Relaxed structures from a DFT study of Ce on Al's site in AlN (P63mc)

They can include metastable forms, forms that only their symmetry keeps from distorting, and reference structures, such as a clean host or a free molecule. Many lattices were held, and may come from another functional.

A supercell with the defect (35 Al, 1 Ce and 36 N atoms, charge +1), relaxed in r2SCAN:
72
Lattice="9.3154 0 0 4.6577 8.0673 0 0 0 9.952" pbc="T T T"
Al 3.168 1.783 0.007
Al 6.148 1.783 0.007
Al 4.658 4.482 0.004
Al 7.74 4.541 0.007
Al 10.891 4.541 0.007
Al 6.25 7.121 0.007
Al 12.381 7.121 0.007
N 3.087 1.785 1.905
N 6.223 1.785 1.905
N 4.655 4.48 1.893
N 7.773 4.47 1.905
N 10.853 4.47 1.905
N 6.205 7.185 1.905
N 9.313 7.169 1.892
N 12.42 7.185 1.905
N 9.313 1.791 2.196
Al 4.657 0.889 2.491
Al 3.106 3.586 2.492
Al 6.209 3.586 2.492
Al 4.657 6.273 2.491
Al 7.769 6.278 2.491
Al 10.861 6.278 2.491
Al 1.588 0.876 2.606
Al 7.727 0.876 2.606
Al 9.315 3.626 2.606
N 4.66 0.896 4.377
N 3.111 3.59 4.381
N 6.209 3.59 4.381
N 4.66 6.272 4.381
N 7.768 6.278 4.377
N 10.868 6.278 4.377
N 1.574 0.888 4.479
N 7.746 0.888 4.479
N 9.318 3.609 4.479
Al 3.131 1.805 4.987
Al 6.185 1.806 4.987
Al 9.315 1.793 5.003
Al 4.658 4.482 4.982
Al 7.739 4.498 4.987
Al 10.892 4.498 4.987
Al 6.212 7.143 4.987
Al 12.419 7.143 4.987
Al 9.315 7.171 4.977
N 3.129 1.807 6.863
N 6.181 1.807 6.863
N 4.655 4.48 6.886
N 7.733 4.494 6.863
N 10.893 4.494 6.863
N 6.207 7.137 6.863
N 12.419 7.137 6.863
N 9.313 7.169 6.877
N 9.313 1.791 6.976
Al 1.615 0.86 7.383
Al 7.7 0.86 7.383
Al 9.315 3.657 7.383
Al 4.657 0.895 7.467
Al 3.109 3.587 7.465
Al 6.206 3.587 7.465
Al 4.657 6.27 7.465
Al 7.763 6.275 7.467
Al 10.867 6.275 7.467
N 1.767 0.776 9.26
N 7.554 0.776 9.26
N 9.318 3.832 9.26
N 4.66 0.889 9.361
N 3.095 3.58 9.375
N 6.225 3.58 9.375
N 4.66 6.291 9.375
N 7.773 6.281 9.361
N 10.862 6.281 9.361
Ce 9.316 1.793 9.93
Al 9.315 7.171 9.948

A supercell with the defect (95 Al, 1 Ce and 96 N atoms, charge +1), relaxed in r2SCAN:
192
Lattice="12.4205 0 0 6.2102 10.7565 0 0 0 14.928" pbc="T T T"
Al 3.196 1.781 0.005
Al 6.21 1.797 0.012
Al 9.224 1.781 0.005
Al 4.661 4.484 0.005
Al 7.76 4.484 0.005
Al 10.833 4.566 0.004
Al 14.008 4.566 0.005
Al 6.21 7.167 0.005
Al 9.312 7.169 0.012
Al 12.42 7.183 0.001
Al 15.529 7.169 0.012
Al 7.819 9.787 0.004
Al 17.022 9.787 0.005
Al 10.878 9.854 0.001
Al 13.962 9.854 0.001
N 3.095 1.788 1.903
N 6.21 1.795 1.909
N 9.324 1.787 1.903
N 4.653 4.479 1.903
N 7.767 4.479 1.903
N 10.876 4.476 1.903
N 13.964 4.476 1.903
N 6.21 7.176 1.903
N 9.313 7.169 1.909
N 12.42 7.169 1.903
N 15.527 7.169 1.909
N 7.762 9.87 1.903
N 10.866 9.861 1.903
N 13.974 9.861 1.903
N 17.078 9.87 1.903
N 12.42 1.792 2.166
Al 4.663 0.893 2.504
Al 7.757 0.893 2.504
Al 3.104 3.585 2.504
Al 6.21 3.587 2.498
Al 9.317 3.585 2.504
Al 4.659 6.274 2.498
Al 7.761 6.274 2.498
Al 10.868 6.281 2.504
Al 13.973 6.281 2.504
Al 6.21 8.965 2.504
Al 9.321 8.961 2.503
Al 12.421 8.964 2.494
Al 15.52 8.961 2.503
Al 1.592 0.874 2.593
Al 10.829 0.874 2.593
Al 12.421 3.631 2.593
N 4.658 0.899 4.397
N 7.764 0.899 4.397
N 3.102 3.584 4.402
N 6.211 3.587 4.392
N 9.32 3.584 4.402
N 4.659 6.275 4.392
N 7.762 6.275 4.392
N 10.867 6.274 4.397
N 13.975 6.274 4.397
N 6.211 8.969 4.402
N 9.314 8.964 4.397
N 12.421 8.964 4.39
N 15.528 8.964 4.397
N 1.574 0.885 4.46
N 10.848 0.885 4.46
N 12.421 3.61 4.46
Al 3.118 1.796 5.018
Al 6.21 1.795 4.985
Al 9.302 1.796 5.018
Al 12.421 1.793 4.996
Al 4.66 4.483 4.985
Al 7.76 4.483 4.985
Al 10.859 4.492 5.018
Al 13.982 4.492 5.018
Al 6.21 7.168 4.985
Al 9.313 7.17 4.985
Al 12.42 7.173 4.986
Al 15.528 7.17 4.985
Al 7.767 9.847 5.017
Al 17.074 9.847 5.018
Al 10.87 9.859 4.986
Al 13.971 9.859 4.986
N 3.108 1.794 6.907
N 6.21 1.794 6.88
N 9.311 1.794 6.907
N 12.42 1.792 6.901
N 4.66 4.483 6.879
N 7.76 4.483 6.879
N 10.864 4.484 6.907
N 13.976 4.484 6.907
N 6.21 7.168 6.879
N 9.314 7.17 6.88
N 12.42 7.172 6.879
N 15.527 7.17 6.88
N 7.763 9.856 6.907
N 10.869 9.859 6.879
N 13.971 9.859 6.879
N 17.077 9.856 6.907
Al 1.551 0.897 7.486
Al 4.664 0.893 7.473
Al 7.756 0.893 7.473
Al 10.87 0.897 7.486
Al 3.114 3.591 7.477
Al 6.21 3.587 7.47
Al 9.307 3.591 7.477
Al 12.421 3.583 7.486
Al 4.659 6.274 7.47
Al 7.762 6.274 7.47
Al 10.868 6.282 7.473
Al 13.973 6.282 7.473
Al 6.21 8.954 7.477
Al 9.322 8.96 7.473
Al 12.421 8.964 7.471
Al 15.519 8.96 7.473
N 1.549 0.899 9.398
N 4.665 0.892 9.364
N 7.757 0.892 9.364
N 10.872 0.899 9.398
N 3.115 3.591 9.366
N 6.211 3.587 9.368
N 9.307 3.591 9.366
N 12.421 3.582 9.398
N 4.659 6.275 9.368
N 7.762 6.275 9.368
N 10.869 6.283 9.365
N 13.972 6.283 9.365
N 6.211 8.954 9.366
N 9.323 8.961 9.364
N 12.421 8.964 9.368
N 15.518 8.961 9.364
Al 3.122 1.8 9.937
Al 9.298 1.8 9.937
Al 10.853 4.493 9.937
Al 13.988 4.493 9.937
Al 7.766 9.842 9.937
Al 17.075 9.841 9.937
Al 6.21 1.794 9.952
Al 12.42 1.793 9.984
Al 4.663 4.485 9.959
Al 7.758 4.485 9.959
Al 6.21 7.165 9.959
Al 9.314 7.17 9.952
Al 12.42 7.174 9.955
Al 15.527 7.17 9.952
Al 10.871 9.859 9.955
Al 13.97 9.859 9.955
N 3.133 1.804 11.827
N 6.21 1.798 11.847
N 9.286 1.804 11.827
N 10.843 4.5 11.828
N 13.997 4.5 11.827
N 9.31 7.168 11.847
N 15.53 7.168 11.847
N 7.767 9.829 11.827
N 17.073 9.829 11.827
N 4.661 4.484 11.86
N 7.759 4.484 11.86
N 6.21 7.166 11.86
N 12.42 7.171 11.855
N 10.868 9.859 11.855
N 13.972 9.859 11.855
N 12.42 1.792 11.963
Al 1.626 0.854 12.364
Al 4.673 0.895 12.436
Al 7.747 0.895 12.436
Al 10.794 0.853 12.363
Al 3.11 3.588 12.429
Al 6.21 3.585 12.442
Al 9.311 3.588 12.429
Al 12.421 3.67 12.364
Al 4.657 6.275 12.442
Al 7.763 6.275 12.442
Al 10.861 6.288 12.436
Al 13.979 6.288 12.436
Al 6.21 8.959 12.429
Al 9.324 8.951 12.436
Al 12.42 8.964 12.443
Al 15.517 8.951 12.436
N 1.785 0.763 14.242
N 10.635 0.762 14.241
N 12.421 3.853 14.243
N 4.702 0.888 14.336
N 7.718 0.888 14.336
N 3.09 3.577 14.344
N 6.211 3.586 14.346
N 9.332 3.577 14.344
N 4.658 6.275 14.346
N 7.763 6.275 14.346
N 10.853 6.317 14.336
N 13.988 6.317 14.336
N 9.345 8.929 14.336
N 15.496 8.929 14.336
N 6.211 8.983 14.344
N 12.421 8.964 14.34
Ce 12.419 1.791 14.881

A supercell with the defect (35 Al, 1 Ce and 36 N atoms, charge +1), relaxed in HSE06 with r2SCAN's correction to the forces for the k-mesh:
72
Lattice="9.3133 0 0 4.6567 8.0656 0 0 0 9.9491" pbc="T T T"
Al 3.168 1.784 0.008
Al 6.145 1.783 0.008
Al 4.657 4.482 0.004
Al 7.738 4.54 0.008
Al 10.889 4.54 0.008
Al 6.249 7.12 0.008
Al 12.378 7.119 0.008
N 3.088 1.785 1.905
N 6.22 1.785 1.905
N 4.654 4.479 1.893
N 7.77 4.47 1.905
N 10.851 4.47 1.905
N 6.204 7.182 1.905
N 9.311 7.167 1.893
N 12.417 7.182 1.905
N 9.31 1.79 2.169
Al 4.656 0.889 2.491
Al 3.106 3.586 2.491
Al 6.207 3.586 2.491
Al 4.657 6.271 2.491
Al 7.767 6.277 2.491
Al 10.859 6.276 2.492
Al 1.586 0.877 2.6
Al 7.726 0.876 2.601
Al 9.313 3.624 2.6
N 4.659 0.895 4.378
N 3.111 3.589 4.381
N 6.208 3.589 4.381
N 4.659 6.271 4.38
N 7.766 6.277 4.378
N 10.865 6.277 4.378
N 1.571 0.889 4.474
N 7.747 0.889 4.475
N 9.316 3.606 4.474
Al 3.129 1.805 4.984
Al 6.184 1.805 4.984
Al 9.313 1.793 5.006
Al 4.657 4.481 4.981
Al 7.738 4.496 4.984
Al 10.889 4.496 4.984
Al 6.211 7.142 4.984
Al 12.416 7.142 4.984
Al 9.313 7.17 4.976
N 3.128 1.806 6.862
N 6.18 1.806 6.862
N 4.654 4.479 6.885
N 7.732 4.493 6.862
N 10.89 4.493 6.862
N 6.205 7.137 6.862
N 12.416 7.137 6.862
N 9.311 7.167 6.876
N 9.31 1.79 6.977
Al 1.615 0.86 7.382
Al 7.698 0.86 7.381
Al 9.313 3.657 7.382
Al 4.656 0.895 7.464
Al 3.108 3.587 7.463
Al 6.205 3.587 7.463
Al 4.656 6.269 7.463
Al 7.762 6.274 7.464
Al 10.864 6.273 7.464
N 1.757 0.783 9.264
N 7.56 0.781 9.264
N 9.316 3.819 9.265
N 4.659 0.889 9.358
N 3.095 3.58 9.373
N 6.224 3.579 9.373
N 4.659 6.291 9.373
N 7.772 6.28 9.358
N 10.86 6.28 9.358
Ce 9.312 1.791 9.916
Al 9.313 7.169 9.946

A supercell with the defect (35 Al, 1 Ce and 36 N atoms, charge +1), relaxed in PBEsol with r2SCAN's correction to the forces for the k-mesh:
72
Lattice="9.3391 0 0 4.6695 8.0879 0 0 0 9.9644" pbc="T T T"
Al 3.174 1.79 0.008
Al 6.164 1.789 0.007
Al 4.67 4.494 0.003
Al 10.919 4.55 0.007
Al 7.76 4.551 0.007
Al 6.265 7.141 0.007
Al 12.414 7.14 0.007
N 3.095 1.79 1.909
N 6.238 1.789 1.909
N 4.667 4.491 1.896
N 7.792 4.481 1.909
N 10.881 4.481 1.909
N 6.221 7.203 1.909
N 9.336 7.187 1.896
N 12.452 7.203 1.909
N 9.336 1.795 2.184
Al 4.669 0.891 2.493
Al 3.115 3.596 2.494
Al 6.224 3.595 2.494
Al 4.669 6.288 2.493
Al 7.789 6.294 2.493
Al 10.889 6.294 2.493
Al 1.59 0.879 2.604
Al 7.748 0.879 2.605
Al 9.339 3.634 2.604
N 4.672 0.898 4.384
N 3.12 3.6 4.388
N 6.225 3.6 4.387
N 4.673 6.288 4.387
N 7.788 6.295 4.384
N 10.896 6.295 4.384
N 1.577 0.891 4.486
N 7.768 0.891 4.486
N 9.342 3.618 4.486
Al 3.139 1.811 4.991
Al 6.2 1.811 4.991
Al 9.339 1.798 5.01
Al 4.67 4.494 4.988
Al 7.759 4.51 4.991
Al 10.92 4.51 4.991
Al 6.228 7.161 4.991
Al 9.339 7.19 4.983
Al 12.451 7.161 4.991
N 3.137 1.812 6.873
N 6.196 1.812 6.873
N 4.667 4.491 6.897
N 7.751 4.506 6.873
N 10.921 4.505 6.873
N 6.222 7.155 6.873
N 9.336 7.187 6.887
N 12.451 7.154 6.873
N 9.336 1.795 6.989
Al 1.618 0.863 7.39
Al 7.719 0.862 7.389
Al 9.339 3.666 7.39
Al 4.669 0.897 7.476
Al 3.117 3.597 7.474
Al 6.222 3.597 7.474
Al 4.669 6.286 7.474
Al 7.783 6.291 7.476
Al 10.894 6.291 7.476
N 1.767 0.781 9.274
N 7.576 0.78 9.273
N 9.342 3.836 9.274
N 4.672 0.892 9.374
N 3.104 3.59 9.388
N 6.242 3.59 9.388
N 4.672 6.308 9.388
N 7.794 6.297 9.374
N 10.89 6.297 9.374
Ce 9.338 1.796 9.932
Al 9.339 7.189 9.96
